Relaxed structures: HfZrTiN3

In HfZrTiN3, every Hf atom was replaced by V or Mo. Each began in the structure of HfZrTiN3, and the atoms and the lattice relaxed within its symmetry.

HfZrTiN3 (I4mm), relaxed in PBE (SIESTA):
{"group": "I4mm", "cell": {"a": 3.179, "c": 13.493}, "sites": [["Hf", "2a", 0, 0, 0.3386], ["N", "2a", 0, 0, 0.1672], ["N", "2a", 0, 0, 0.4972], ["N", "2a", 0, 0, 0.8356], ["Ti", "2a", 0, 0, 0.0022], ["Zr", "2a", 0, 0, 0.6591]]}

VZrTiN3 (I4mm), relaxed in PBE (SIESTA):
{"group": "I4mm", "cell": {"a": 3.086, "c": 13.131}, "sites": [["N", "2a", 0, 0, 0.1655], ["N", "2a", 0, 0, 0.4975], ["N", "2a", 0, 0, 0.8365], ["Ti", "2a", 0, 0, 0.9889], ["V", "2a", 0, 0, 0.3409], ["Zr", "2a", 0, 0, 0.6707]]}

MoZrTiN3 (I4mm), unstable to distortion according to a learned potential, relaxed in PBE (SIESTA):
{"group": "I4mm", "cell": {"a": 3.125, "c": 13.273}, "sites": [["Mo", "2a", 0, 0, 0.3389], ["N", "2a", 0, 0, 0.162], ["N", "2a", 0, 0, 0.5015], ["N", "2a", 0, 0, 0.8374], ["Ti", "2a", 0, 0, 0.9893], ["Zr", "2a", 0, 0, 0.6709]]}

MoZrTiN3 (I4mm), held on the lattice of HfZrTiN3, relaxed in PBEsol (VASP):
{"group": "I4mm", "cell": {"a": 3.141, "c": 13.317}, "sites": [["Mo", "2a", 0, 0, 0.3403], ["N", "2a", 0, 0, 0.1638], ["N", "2a", 0, 0, 0.5014], ["N", "2a", 0, 0, 0.8365], ["Ti", "2a", 0, 0, 0.988], ["Zr", "2a", 0, 0, 0.67]]}

MoZrTiN3 (I4mm), held on the lattice of HfZrTiN3, relaxed in PBE (SIESTA):
{"group": "I4mm", "cell": {"a": 3.179, "c": 13.493}, "sites": [["Mo", "2a", 0, 0, 0.3411], ["N", "2a", 0, 0, 0.1644], ["N", "2a", 0, 0, 0.502], ["N", "2a", 0, 0, 0.8358], ["Ti", "2a", 0, 0, 0.9868], ["Zr", "2a", 0, 0, 0.6698]]}
